Relaxed structures: CdSe

The amount of Li in CdSe was varied, by putting it in place of one Cd atom in cells of 32, 16 and 8 atoms. In each cell the atoms and the lattice relaxed.

CdSe (Fm-3m), relaxed in PBEsol+D3(BJ) (Quantum ESPRESSO):
{"group": "Fm-3m", "cell": {"a": 5.566}, "sites": [["Cd", "4a", 0, 0, 0], ["Se", "4b", 0, 0, 0.5]]}

Li substituting for Cd in CdSe (Fm-3m), 6.25% Li, relaxed in r2SCAN (VASP):
{"group": "Im-3m", "cell": {"a": 11.364}, "sites": [["Cd", "6b", 0, 0, 0.5], ["Cd", "24h", 0, 0.2487, 0.2487], ["Li", "2a", 0, 0, 0], ["Se", "8c", 0.25, 0.25, 0.25], ["Se", "12d", 0, 0.25, 0.5], ["Se", "12e", 0, 0, 0.2528]]}

Li substituting for Cd in CdSe (Fm-3m), 6.25% Li, relaxed in PBEsol (VASP):
{"group": "Im-3m", "cell": {"a": 11.251}, "sites": [["Cd", "6b", 0, 0, 0.5], ["Cd", "24h", 0, 0.2489, 0.2489], ["Li", "2a", 0, 0, 0], ["Se", "8c", 0.25, 0.25, 0.25], ["Se", "12d", 0, 0.25, 0.5], ["Se", "12e", 0, 0, 0.253]]}

Li substituting for Cd in CdSe (Fm-3m), 6.25% Li, relaxed in BEEF-vdW (VASP):
{"group": "Im-3m", "cell": {"a": 11.568}, "sites": [["Cd", "6b", 0, 0, 0.5], ["Cd", "24h", 0, 0.2488, 0.2488], ["Li", "2a", 0, 0, 0], ["Se", "8c", 0.25, 0.25, 0.25], ["Se", "12d", 0, 0.25, 0.5], ["Se", "12e", 0, 0, 0.252]]}

Li substituting for Cd in CdSe (Fm-3m), 12.5% Li, relaxed in r2SCAN (VASP):
{"group": "Fm-3m", "cell": {"a": 11.32}, "sites": [["Cd", "4b", 0, 0, 0.5], ["Cd", "24d", 0, 0.25, 0.25], ["Li", "4a", 0, 0, 0], ["Se", "8c", 0.25, 0.25, 0.25], ["Se", "24e", 0, 0, 0.2494]]}

Li substituting for Cd in CdSe (Fm-3m), 12.5% Li, relaxed in PBEsol (VASP):
{"group": "Fm-3m", "cell": {"a": 11.206}, "sites": [["Cd", "4b", 0, 0, 0.5], ["Cd", "24d", 0, 0.25, 0.25], ["Li", "4a", 0, 0, 0], ["Se", "8c", 0.25, 0.25, 0.25], ["Se", "24e", 0, 0, 0.2493]]}

Li substituting for Cd in CdSe (Fm-3m), 12.5% Li, relaxed in BEEF-vdW (VASP):
{"group": "Fm-3m", "cell": {"a": 11.519}, "sites": [["Cd", "4b", 0, 0, 0.5], ["Cd", "24d", 0, 0.25, 0.25], ["Li", "4a", 0, 0, 0], ["Se", "8c", 0.25, 0.25, 0.25], ["Se", "24e", 0, 0, 0.2486]]}

Li substituting for Cd in CdSe (Fm-3m), 25% Li, relaxed in r2SCAN (VASP):
{"group": "Pm-3m", "cell": {"a": 5.621}, "sites": [["Cd", "3c", 0, 0.5, 0.5], ["Li", "1a", 0, 0, 0], ["Se", "1b", 0.5, 0.5, 0.5], ["Se", "3d", 0, 0, 0.5]]}

Li substituting for Cd in CdSe (Fm-3m), 25% Li, relaxed in PBEsol (VASP):
{"group": "Pm-3m", "cell": {"a": 5.564}, "sites": [["Cd", "3c", 0, 0.5, 0.5], ["Li", "1a", 0, 0, 0], ["Se", "1b", 0.5, 0.5, 0.5], ["Se", "3d", 0, 0, 0.5]]}

Li substituting for Cd in CdSe (Fm-3m), 25% Li, relaxed in PBEsol+D3(BJ) (Quantum ESPRESSO):
{"group": "Pm-3m", "cell": {"a": 5.487}, "sites": [["Cd", "3c", 0, 0.5, 0.5], ["Li", "1a", 0, 0, 0], ["Se", "1b", 0.5, 0.5, 0.5], ["Se", "3d", 0, 0, 0.5]]}

Li substituting for Cd in CdSe (Fm-3m), 25% Li, relaxed in BEEF-vdW (VASP):
{"group": "Pm-3m", "cell": {"a": 5.721}, "sites": [["Cd", "3c", 0, 0.5, 0.5], ["Li", "1a", 0, 0, 0], ["Se", "1b", 0.5, 0.5, 0.5], ["Se", "3d", 0, 0, 0.5]]}
